Computed properties of ZrCuIn5 (P4/mmm)

This crystal was modelled from ZrPdIn5 (P4/mmm) by replacing Pd by Cu.

Structure relaxed by r2SCAN in our DFT code. Relaxed separately: PBEsol (our DFT code) and the machine-learned potential PET-MAD-S 1.6.

Computing times, on virtual CPUs of a shared AMD EPYC server
Method | k-points | One run
r2SCAN (our DFT code) | 8×8×5 | 39 s on 1 CPU
PBEsol (our DFT code) | 8×8×5 | 22 s on 1 CPU
mBEEF (VASP) | 8×8×5 | not given
r2SCAN+SOC (our DFT code) | 8×8×5 | 88 s on 4 CPUs
HSE06 (our DFT code) | 7×7×4 | 49 s on 4 CPUs
HSE03 (our DFT code) | 7×7×4 | 50 s on 4 CPUs
PET-MAD-S 1.6 | n/a | under 1 s on 1 CPU
One run is the wall time to compute the 7-atom cell from scratch, at fixed geometry with those k-points, plus any analysis of its bands, orbitals and charges, which differs between methods.

The resistivity is only the part that phonons cause in a perfect, ordered crystal, by the Boltzmann equation with harmonic phonons and no thermal expansion. In tests, half of 74 compounds measured 1.1 to 2 times r2SCAN's value, or 1.2 to 2.1 times PBEsol's, in part from their defects. A quarter measured more, carbides often several times as much, and a few about a third less than was computed. The mean over directions is the inverse of the mean conductivity, and is near a polycrystal's value. The density of states is a broadened average over interpolated bands, and can be 20% or more from the value at the Fermi level itself.

data_ZrCuIn5
_symmetry_space_group_name_H-M 'P4/mmm'
_symmetry_Int_Tables_number 123
_cell_length_a 4.439
_cell_length_b 4.439
_cell_length_c 7.738
_cell_angle_alpha 90
_cell_angle_beta 90
_cell_angle_gamma 90
loop_
_atom_site_label
_atom_site_fract_x
_atom_site_fract_y
_atom_site_fract_z
Zr1 0 0 0
Cu1 0 0 0.5
In1 0.5 0.5 0
In2 0 0.5 0.2989

Property | r2SCAN | PBEsol | PET-MAD-S 1.6
Formation energy (eV/atom) | −0.139 | −0.106 | −0.162
Volume per atom (Å³) | 21.78 | 21.27 | 21.76
Resistivity from phonons at 300 K (mean over directions), in μΩ cm | 44.9 | 36.0 | n/a
Bulk modulus (GPa) | n/a | 78 | 69
Density of states at E_F (states/eV per atom) | 0.43 | 0.44 | n/a

It has no band gap in r2SCAN, and the states at the Fermi level are mainly In p and Zr d. It has none in HSE06 or HSE03 either.

At 0 K, r2SCAN finds no imaginary vibration in a supercell of 126 atoms.